Relaxed structures: ZrAuGa2

In ZrAuGa2, one Ga atom in 16 was replaced by Li, Al or Cd. All runs used one cell of 32 atoms, in which the atoms and the lattice relaxed.

ZrAuGa2 (P4/mmm), relaxed in PBEsol:
{"group": "P4/mmm", "cell": {"a": 4.165, "c": 3.94}, "sites": [["Au", "1c", 0.5, 0.5, 0], ["Ga", "2e", 0, 0.5, 0.5], ["Zr", "1a", 0, 0, 0]]}

ZrAuGa2 (P4/mmm), relaxed in HSE06:
{"group": "P4/mmm", "cell": {"a": 4.193, "c": 3.985}, "sites": [["Au", "1c", 0.5, 0.5, 0], ["Ga", "2e", 0, 0.5, 0.5], ["Zr", "1a", 0, 0, 0]]}

Li substituting for Ga in ZrAuGa2 (P4/mmm), 1 in 16, relaxed in r2SCAN:
{"group": "Immm", "cell": {"a": 8.33, "b": 8.407, "c": 15.934}, "sites": [["Au", "8m", 0.2412, 0.5, 0.1225], ["Au", "8m", 0.2465, 0.5, 0.3763], ["Ga", "2a", 0, 0, 0], ["Ga", "2b", 0, 0.5, 0.5], ["Ga", "2c", 0, 0, 0.5], ["Ga", "4i", 0, 0, 0.2531], ["Ga", "4j", 0, 0.5, 0.2486], ["Ga", "8k", 0.25, 0.25, 0.25], ["Ga", "8n", 0.2429, 0.2613, 0], ["Li", "2d", 0, 0.5, 0], ["Zr", "8l", 0, 0.2424, 0.1277], ["Zr", "8l", 0, 0.2484, 0.3752]]}

Li substituting for Ga in ZrAuGa2 (P4/mmm), 1 in 16, relaxed in PBEsol:
{"group": "Immm", "cell": {"a": 8.279, "b": 8.348, "c": 15.799}, "sites": [["Au", "8m", 0.2418, 0, 0.1227], ["Au", "8m", 0.247, 0, 0.3764], ["Ga", "2b", 0, 0.5, 0.5], ["Ga", "2c", 0, 0, 0.5], ["Ga", "2d", 0, 0.5, 0], ["Ga", "4i", 0, 0, 0.2488], ["Ga", "4j", 0, 0.5, 0.2529], ["Ga", "8k", 0.25, 0.25, 0.25], ["Ga", "8n", 0.2429, 0.2394, 0], ["Li", "2a", 0, 0, 0], ["Zr", "8l", 0, 0.2514, 0.3753], ["Zr", "8l", 0, 0.257, 0.1277]]}

Li substituting for Ga in ZrAuGa2 (P4/mmm), 1 in 16, relaxed in HSE06:
{"group": "Immm", "cell": {"a": 8.342, "b": 8.42, "c": 15.937}, "sites": [["Au", "8m", 0.2416, 0.5, 0.1226], ["Au", "8m", 0.2467, 0.5, 0.3763], ["Ga", "2a", 0, 0, 0], ["Ga", "2b", 0, 0.5, 0.5], ["Ga", "2c", 0, 0, 0.5], ["Ga", "4i", 0, 0, 0.2529], ["Ga", "4j", 0, 0.5, 0.2484], ["Ga", "8k", 0.25, 0.25, 0.25], ["Ga", "8n", 0.2432, 0.2606, 0], ["Li", "2d", 0, 0.5, 0], ["Zr", "8l", 0, 0.2427, 0.1275], ["Zr", "8l", 0, 0.2484, 0.3751]]}

Al substituting for Ga in ZrAuGa2 (P4/mmm), 1 in 16, relaxed in r2SCAN:
{"group": "Immm", "cell": {"a": 8.345, "b": 8.419, "c": 15.905}, "sites": [["Al", "2d", 0, 0.5, 0], ["Au", "8m", 0.2444, 0.5, 0.1219], ["Au", "8m", 0.2484, 0.5, 0.3755], ["Ga", "2a", 0, 0, 0], ["Ga", "2b", 0, 0.5, 0.5], ["Ga", "2c", 0, 0, 0.5], ["Ga", "4i", 0, 0, 0.252], ["Ga", "4j", 0, 0.5, 0.2503], ["Ga", "8k", 0.25, 0.25, 0.25], ["Ga", "8n", 0.2476, 0.2514, 0], ["Zr", "8l", 0, 0.2464, 0.1267], ["Zr", "8l", 0, 0.2489, 0.3751]]}

Al substituting for Ga in ZrAuGa2 (P4/mmm), 1 in 16, relaxed in PBEsol:
{"group": "Immm", "cell": {"a": 8.297, "b": 8.362, "c": 15.767}, "sites": [["Al", "2d", 0, 0.5, 0], ["Au", "8m", 0.2452, 0.5, 0.1224], ["Au", "8m", 0.2486, 0.5, 0.3754], ["Ga", "2a", 0, 0, 0], ["Ga", "2b", 0, 0.5, 0.5], ["Ga", "2c", 0, 0, 0.5], ["Ga", "4i", 0, 0, 0.2518], ["Ga", "4j", 0, 0.5, 0.2502], ["Ga", "8k", 0.25, 0.25, 0.25], ["Ga", "8n", 0.2479, 0.2509, 0], ["Zr", "8l", 0, 0.2466, 0.1265], ["Zr", "8l", 0, 0.2491, 0.3751]]}

Al substituting for Ga in ZrAuGa2 (P4/mmm), 1 in 16, relaxed in HSE06:
{"group": "Immm", "cell": {"a": 8.354, "b": 8.416, "c": 15.938}, "sites": [["Al", "2d", 0, 0.5, 0], ["Au", "8m", 0.2452, 0.5, 0.1223], ["Au", "8m", 0.2488, 0.5, 0.3755], ["Ga", "2a", 0, 0, 0], ["Ga", "2b", 0, 0.5, 0.5], ["Ga", "2c", 0, 0, 0.5], ["Ga", "4i", 0, 0, 0.2517], ["Ga", "4j", 0, 0.5, 0.2503], ["Ga", "8k", 0.25, 0.25, 0.25], ["Ga", "8n", 0.2479, 0.2511, 0], ["Zr", "8l", 0, 0.247, 0.1264], ["Zr", "8l", 0, 0.2491, 0.375]]}

Cd substituting for Ga in ZrAuGa2 (P4/mmm), 1 in 16, relaxed in r2SCAN:
{"group": "Immm", "cell": {"a": 8.353, "b": 8.447, "c": 15.992}, "sites": [["Au", "8m", 0.2471, 0, 0.3757], ["Au", "8m", 0.2491, 0, 0.1266], ["Cd", "2a", 0, 0, 0], ["Ga", "2b", 0, 0.5, 0.5], ["Ga", "2c", 0, 0, 0.5], ["Ga", "2d", 0, 0.5, 0], ["Ga", "4i", 0, 0, 0.2495], ["Ga", "4j", 0, 0.5, 0.2529], ["Ga", "8k", 0.25, 0.25, 0.25], ["Ga", "8n", 0.2469, 0.25, 0], ["Zr", "8l", 0, 0.2501, 0.3757], ["Zr", "8l", 0, 0.2576, 0.1287]]}

Cd substituting for Ga in ZrAuGa2 (P4/mmm), 1 in 16, relaxed in PBEsol:
{"group": "Immm", "cell": {"a": 8.306, "b": 8.38, "c": 15.858}, "sites": [["Au", "8m", 0.2476, 0.5, 0.3756], ["Au", "8m", 0.2492, 0.5, 0.1265], ["Cd", "2d", 0, 0.5, 0], ["Ga", "2a", 0, 0, 0], ["Ga", "2b", 0, 0.5, 0.5], ["Ga", "2c", 0, 0, 0.5], ["Ga", "4i", 0, 0, 0.2528], ["Ga", "4j", 0, 0.5, 0.2496], ["Ga", "8k", 0.25, 0.25, 0.25], ["Ga", "8n", 0.2472, 0.2503, 0], ["Zr", "8l", 0, 0.2429, 0.1285], ["Zr", "8l", 0, 0.2499, 0.3756]]}

Cd substituting for Ga in ZrAuGa2 (P4/mmm), 1 in 16, relaxed in HSE06:
{"group": "Immm", "cell": {"a": 8.355, "b": 8.461, "c": 16.016}, "sites": [["Au", "8m", 0.2471, 0.5, 0.3756], ["Au", "8m", 0.2493, 0.5, 0.1266], ["Cd", "2d", 0, 0.5, 0], ["Ga", "2a", 0, 0, 0], ["Ga", "2b", 0, 0.5, 0.5], ["Ga", "2c", 0, 0, 0.5], ["Ga", "4i", 0, 0, 0.2527], ["Ga", "4j", 0, 0.5, 0.2494], ["Ga", "8k", 0.25, 0.25, 0.25], ["Ga", "8n", 0.2468, 0.25, 0], ["Zr", "8l", 0, 0.2425, 0.1286], ["Zr", "8l", 0, 0.2497, 0.3757]]}
